Relaxed structures: CuInO2

In CuInO2, every In atom was replaced by Al, Sc or Au. Each began in the structure of CuInO2, and the atoms and the lattice relaxed within its symmetry.

CuAuO2 (R-3m), unstable to distortion according to a learned potential, relaxed in PBE (VASP):
{"group": "R-3m", "cell": {"a": 3.53, "c": 16.365}, "sites": [["Au", "3b", 0, 0, 0.5], ["Cu", "3a", 0, 0, 0], ["O", "6c", 0, 0, 0.1107]]}

CuAuO2 (R-3m), held on the lattice of CuInO2, relaxed in PBE (VASP):
{"group": "R-3m", "cell": {"a": 3.36, "c": 17.522}, "sites": [["Au", "3b", 0, 0, 0.5], ["Cu", "3a", 0, 0, 0], ["O", "6c", 0, 0, 0.1049]]}
